Relaxed structures: Al2CTe

Films of Al2CTe with (11-20) faces were cut to different thicknesses. Each has the bulk's composition, and bare surfaces. Indices refer to the conventional cell of the ordered crystal (R3m). The in-plane lattice was held at the bulk's, and all atoms relaxed.

Al2CTe (R3m), relaxed in PBE (GPAW):
{"group": "R3m", "cell": {"a": 3.663, "c": 20.215}, "sites": [["Al", "3a", 0, 0, 0.0269], ["Al", "3a", 0, 0, 0.4703], ["C", "3a", 0, 0, 0.374], ["Te", "3a", 0, 0, 0.8789]]}

The (11-20) surface of Al2CTe (R3m), 5.5 Å film, relaxed in PBE (GPAW):
12
Lattice="7.0619 -0.0033 0 -1.8974 6.0545 0 0 0 16.663" pbc="T T F"
Te 3.736 2.347 6.049
C -0.72 5.192 6.642
Al 0.986 5.962 6.555
Al -0.637 3.312 6.965
Al 0.546 0.039 8.331
C 0.304 2.15 8.331
Al 2.22 2.754 8.331
Te 2.924 5.316 8.331
Al -0.637 3.312 9.698
C -0.72 5.192 10.021
Al 0.986 5.962 10.108
Te 3.736 2.347 10.613

The (11-20) surface of Al2CTe (R3m), 7.3 Å film, relaxed in PBE (GPAW):
16
Lattice="7.0619 -0.0033 0 -1.8974 6.0545 0 0 0 18.4944" pbc="T T F"
Te 3.711 2.361 5.932
Al 0.962 6.011 6.563
C -0.7 5.189 6.782
Al -0.729 3.316 7.147
Al 2.138 2.777 8.128
Te 2.877 5.315 8.278
Al 0.584 0.106 8.372
C 0.274 2.162 8.364
Al -0.365 3.133 10.123
C -0.675 5.19 10.13
Te 3.826 2.287 10.217
Al 1.189 5.804 10.366
Al 0.219 0.289 11.348
C 0.248 2.162 11.713
Al 1.911 2.984 11.932
Te 2.762 5.388 12.563

The (11-20) surface of Al2CTe (R3m), 9.2 Å film, relaxed in PBE (GPAW):
20
Lattice="7.0619 -0.0033 0 -1.8974 6.0545 0 0 0 20.3259" pbc="T T F"
Te 3.675 2.358 5.893
Al 0.897 6.022 6.511
C -0.748 5.206 6.825
Al -0.747 3.346 7.225
Al 2.135 2.798 8.089
Te 2.884 5.33 8.136
C 0.283 2.179 8.434
Al 0.558 0.1 8.456
Te 3.768 2.281 10.163
Al -0.265 3.159 10.163
C -0.707 5.212 10.163
Al 1.172 5.79 10.163
Al 0.558 0.1 11.87
C 0.283 2.179 11.892
Al 2.135 2.798 12.237
Te 2.884 5.33 12.19
Al -0.747 3.346 13.101
C -0.748 5.206 13.501
Al 0.897 6.022 13.815
Te 3.675 2.358 14.433

The (11-20) surface of Al2CTe (R3m), 11.0 Å film, relaxed in PBE (GPAW):
24
Lattice="7.0619 -0.0033 0 -1.8974 6.0545 0 0 0 22.1574" pbc="T T F"
Te 3.602 2.347 5.834
Al 0.84 6.032 6.507
C -0.782 5.207 6.901
Al -0.774 3.344 7.274
Al 2.095 2.805 8.047
Te 2.882 5.327 8.06
Al 0.544 0.122 8.527
C 0.262 2.19 8.477
Te 3.807 2.3 10.047
Al 1.201 5.814 10.082
Al -0.285 3.162 10.243
C -0.665 5.233 10.23
Al 0.663 0.134 11.914
C 0.284 2.206 11.927
Al 2.149 2.787 12.076
Te 2.858 5.327 12.111
Al -0.405 3.149 13.63
C -0.687 5.217 13.68
Te 3.831 2.3 14.097
Al 1.147 5.833 14.111
Al 0.175 0.317 14.884
C 0.166 2.18 15.256
Al 1.789 3.005 15.651
Te 2.653 5.374 16.323
